Relaxed structures: Pt2Ge

In Pt2Ge, one Ge atom in 9 (site 1 of 2) was replaced by Be, Na or Rh. All runs used one cell of 27 atoms, in which the atoms and the lattice relaxed.

Be substituting for Ge (site 1 of 2) in Pt2Ge (P31m), 1 in 9, relaxed in r2SCAN:
{"group": "R3m", "cell": {"a": 11.447, "c": 10.837}, "sites": [["Be", "3a", 0, 0, 0.0038], ["Ge", "3a", 0, 0, 0.3309], ["Ge", "3a", 0, 0, 0.6663], ["Ge", "18c", 0.0037, 0.3333, 0.8326], ["Pt", "9b", 0.0869, 0.1738, 0.8434], ["Pt", "9b", 0.0893, 0.1787, 0.1588], ["Pt", "9b", 0.0937, 0.1874, 0.4987], ["Pt", "9b", 0.2048, 0.4095, 0.6702], ["Pt", "9b", 0.2059, 0.4118, 0.3318], ["Pt", "9b", 0.206, 0.4121, 0.9981]]}

Be substituting for Ge (site 1 of 2) in Pt2Ge (P31m), 1 in 9, relaxed in PBEsol:
{"group": "R3m", "cell": {"a": 11.45, "c": 10.654}, "sites": [["Be", "3a", 0, 0, 0.0041], ["Ge", "3a", 0, 0, 0.3296], ["Ge", "3a", 0, 0, 0.6666], ["Ge", "18c", 0.0003, 0.3367, 0.5], ["Pt", "9b", 0.0866, 0.1732, 0.8443], ["Pt", "9b", 0.0894, 0.1788, 0.1574], ["Pt", "9b", 0.0931, 0.1862, 0.4984], ["Pt", "9b", 0.2037, 0.4075, 0.6703], ["Pt", "9b", 0.2054, 0.4107, 0.3319], ["Pt", "9b", 0.2059, 0.4119, 0.9977]]}

Be substituting for Ge (site 1 of 2) in Pt2Ge (P31m), 1 in 9, relaxed in HSE06:
{"group": "R3m", "cell": {"a": 11.427, "c": 10.756}, "sites": [["Be", "3a", 0, 0, 0.0034], ["Ge", "3a", 0, 0, 0.3287], ["Ge", "3a", 0, 0, 0.6683], ["Ge", "18c", 0.0003, 0.3361, 0.4998], ["Pt", "9b", 0.0869, 0.1739, 0.8433], ["Pt", "9b", 0.0893, 0.1785, 0.1579], ["Pt", "9b", 0.0919, 0.1838, 0.4989], ["Pt", "9b", 0.2035, 0.4069, 0.6698], ["Pt", "9b", 0.2047, 0.4094, 0.3328], ["Pt", "9b", 0.2054, 0.4109, 0.9975]]}

Na substituting for Ge (site 1 of 2) in Pt2Ge (P31m), 1 in 9, relaxed in r2SCAN:
{"group": "R3m", "cell": {"a": 12.02, "c": 10.19}, "sites": [["Ge", "3a", 0, 0, 0.3379], ["Ge", "3a", 0, 0, 0.6661], ["Ge", "18c", 0.0197, 0.3482, 0.5091], ["Na", "3a", 0, 0, 0.0724], ["Pt", "9b", 0.0828, 0.5414, 0.8055], ["Pt", "9b", 0.0844, 0.1688, 0.8619], ["Pt", "9b", 0.0982, 0.1963, 0.4828], ["Pt", "9b", 0.1974, 0.3948, 0.6812], ["Pt", "9b", 0.2159, 0.4319, 0.3351], ["Pt", "9b", 0.2213, 0.4427, 0.9566]]}

Na substituting for Ge (site 1 of 2) in Pt2Ge (P31m), 1 in 9, relaxed in PBEsol:
{"group": "R3m", "cell": {"a": 12.02, "c": 9.991}, "sites": [["Ge", "3a", 0, 0, 0.3334], ["Ge", "3a", 0, 0, 0.6637], ["Ge", "18c", 0.018, 0.3464, 0.5098], ["Na", "3a", 0, 0, 0.067], ["Pt", "9b", 0.0851, 0.1703, 0.8594], ["Pt", "9b", 0.088, 0.544, 0.8078], ["Pt", "9b", 0.0978, 0.1956, 0.4824], ["Pt", "9b", 0.1981, 0.3961, 0.6809], ["Pt", "9b", 0.2157, 0.4314, 0.3341], ["Pt", "9b", 0.2203, 0.4406, 0.9611]]}

Na substituting for Ge (site 1 of 2) in Pt2Ge (P31m), 1 in 9, relaxed in HSE06:
{"group": "R3m", "cell": {"a": 11.848, "c": 10.317}, "sites": [["Ge", "3a", 0, 0, 0.312], ["Ge", "3a", 0, 0, 0.6687], ["Ge", "18c", 0.0168, 0.3421, 0.5104], ["Na", "3a", 0, 0, 0.0476], ["Pt", "9b", 0.0868, 0.1735, 0.8522], ["Pt", "9b", 0.0916, 0.1832, 0.4864], ["Pt", "9b", 0.0978, 0.5489, 0.8132], ["Pt", "9b", 0.1979, 0.3959, 0.6781], ["Pt", "9b", 0.212, 0.4241, 0.3372], ["Pt", "9b", 0.2163, 0.4326, 0.9693]]}

Rh substituting for Ge (site 1 of 2) in Pt2Ge (P31m), 1 in 9, relaxed in r2SCAN:
{"group": "R3m", "cell": {"a": 11.841, "c": 10.401}, "sites": [["Ge", "3a", 0, 0, 0.2821], ["Ge", "3a", 0, 0, 0.664], ["Ge", "18c", 0.0166, 0.3383, 0.5205], ["Pt", "9b", 0.0884, 0.1768, 0.8472], ["Pt", "9b", 0.0904, 0.1808, 0.4804], ["Pt", "9b", 0.102, 0.551, 0.8148], ["Pt", "9b", 0.2009, 0.4019, 0.6811], ["Pt", "9b", 0.2122, 0.4245, 0.3334], ["Pt", "9b", 0.2148, 0.4296, 0.9728], ["Rh", "3a", 0, 0, 0.0416]]}

Rh substituting for Ge (site 1 of 2) in Pt2Ge (P31m), 1 in 9, relaxed in PBEsol:
{"group": "R3m", "cell": {"a": 11.973, "c": 9.961}, "sites": [["Ge", "3a", 0, 0, 0.2921], ["Ge", "3a", 0, 0, 0.6686], ["Ge", "18c", 0.0149, 0.3384, 0.5117], ["Pt", "9b", 0.09, 0.18, 0.8523], ["Pt", "9b", 0.0921, 0.1842, 0.4847], ["Pt", "9b", 0.1033, 0.5517, 0.8158], ["Pt", "9b", 0.201, 0.4019, 0.6803], ["Pt", "9b", 0.2128, 0.4256, 0.335], ["Pt", "9b", 0.2159, 0.4318, 0.974], ["Rh", "3a", 0, 0, 0.0433]]}

Rh substituting for Ge (site 1 of 2) in Pt2Ge (P31m), 1 in 9, relaxed in HSE06:
{"group": "R3m", "cell": {"a": 11.839, "c": 10.278}, "sites": [["Ge", "3a", 0, 0, 0.2864], ["Ge", "3a", 0, 0, 0.6654], ["Ge", "18c", 0.0157, 0.3387, 0.5155], ["Pt", "9b", 0.0882, 0.1765, 0.8472], ["Pt", "9b", 0.0904, 0.1808, 0.4832], ["Pt", "9b", 0.1051, 0.5525, 0.8184], ["Pt", "9b", 0.2013, 0.4025, 0.6787], ["Pt", "9b", 0.2118, 0.4236, 0.3342], ["Pt", "9b", 0.214, 0.428, 0.9752], ["Rh", "3a", 0, 0, 0.0451]]}
